Relaxed structures: AgInS2

One point defect at a time was put into strained AgInS2: S vacancy; Ag vacancy; In interstitial. The perfect cell has 32 atoms. Its lattice was held, and the atoms relaxed.

A neutral S vacancy in AgInS2 (Fdd2), under -1% of biaxial strain in the (110) plane, 32-atom cell, relaxed in PBEsol:
31
Lattice="0 0 8.2921 9.3086 3.2902 -4.146 0.2127 9.8706 -4.146" pbc="T T T"
Ag 7.418 9.601 -4.964
S 7.296 12.128 -4.262
S 9.304 5.84 -4.142
S 5.015 8.998 -4.116
In 5.869 3.267 -2.065
Ag 0.568 6.268 -2.143
S 3.505 2.491 -2.048
S 5.844 5.741 -2.043
Ag 8.218 6.689 -2.02
S 1.451 9.003 -1.995
S 8.181 9.194 -2.038
In 3.842 9.849 -2.033
S 2.224 5.804 -0.123
In 2.36 3.303 0.008
S 7.228 12.31 0.039
Ag 0.079 0.031 0.107
S 9.234 5.843 0.125
Ag 4.654 6.554 0.065
S 4.985 9.069 0.052
In 7.411 9.816 0.285
Ag 5.994 3.222 1.99
In 1.222 6.615 2.029
S 3.539 2.488 2.057
S 5.922 5.775 2.128
S 1.375 9.099 2.086
Ag 3.794 9.831 2.137
In 8.191 6.968 2.187
Ag 2.336 3.304 4.134
In 0.05 0.057 4.165
S 2.275 5.851 4.169
In 4.699 6.519 4.177

A neutral Ag vacancy in AgInS2 (Fdd2), under -1% of biaxial strain in the (110) plane, 32-atom cell, relaxed in PBEsol:
{"group": "C2", "cell": {"a": 18.238, "b": 11.227, "c": 8.292, "beta": 117.04}, "sites": [["Ag", "2a", 0, 0.7496, 0], ["Ag", "4c", 0.1201, 0.0054, 0.3714], ["Ag", "4c", 0.1237, 0.4911, 0.8606], ["Ag", "4c", 0.2488, 0.2488, 0.247], ["In", "2a", 0, 0.2431, 0], ["In", "2b", 0, 0.75, 0.5], ["In", "4c", 0.1226, 0.0037, 0.8742], ["In", "4c", 0.1253, 0.4948, 0.3798], ["In", "4c", 0.2476, 0.252, 0.7477], ["S", "4c", 0.0008, 0.6256, 0.2527], ["S", "4c", 0.0029, 0.1363, 0.7441], ["S", "4c", 0.1179, 0.3643, 0.6104], ["S", "4c", 0.1232, 0.3772, 0.1225], ["S", "4c", 0.1248, 0.8777, 0.6274], ["S", "4c", 0.1262, 0.8782, 0.126], ["S", "4c", 0.2483, 0.624, 0.0015], ["S", "4c", 0.2489, 0.6257, 0.4977]]}

A neutral In interstitial in AgInS2 (Fdd2), under -1% of biaxial strain in the (110) plane, 32-atom cell, relaxed in PBEsol:
33
Lattice="0 0 8.2921 9.3086 3.2902 -4.146 0.2127 9.8706 -4.146" pbc="T T T"
S 8.127 8.818 -5.989
S 9.196 5.632 -4.123
In 4.682 6.768 -4.114
S 4.862 9.209 -4.07
Ag 7.235 10.167 -3.996
In 5.672 3.277 -2.337
S 1.457 8.938 -2.163
S 5.722 5.795 -2.105
Ag 1.101 6.443 -2.034
Ag 8.098 6.437 -2.043
S 8.159 8.943 -2.005
In 3.729 9.842 -1.976
Ag 7.807 12.182 -1.826
In 9.213 3.341 -0.35
In 2.178 3.256 -0.165
Ag 4.622 6.76 -0.136
S 6.826 2.758 -0.015
S 2.355 5.692 -0.012
S 9.285 5.785 0.033
S 4.729 9.215 0.175
In 7.167 9.618 0.184
S 7.855 11.933 0.627
S 1.187 8.867 1.704
S 3.127 2.418 1.963
S 5.625 5.912 2.019
In 1.203 6.401 2.039
In 8.068 6.361 2.108
Ag 3.394 9.778 2.336
In 5.202 3.516 3.071
Ag 0.782 9.861 3.912
Ag 2.299 3.417 4.164
S 2.352 5.891 4.153
S 3.327 2.378 6.178
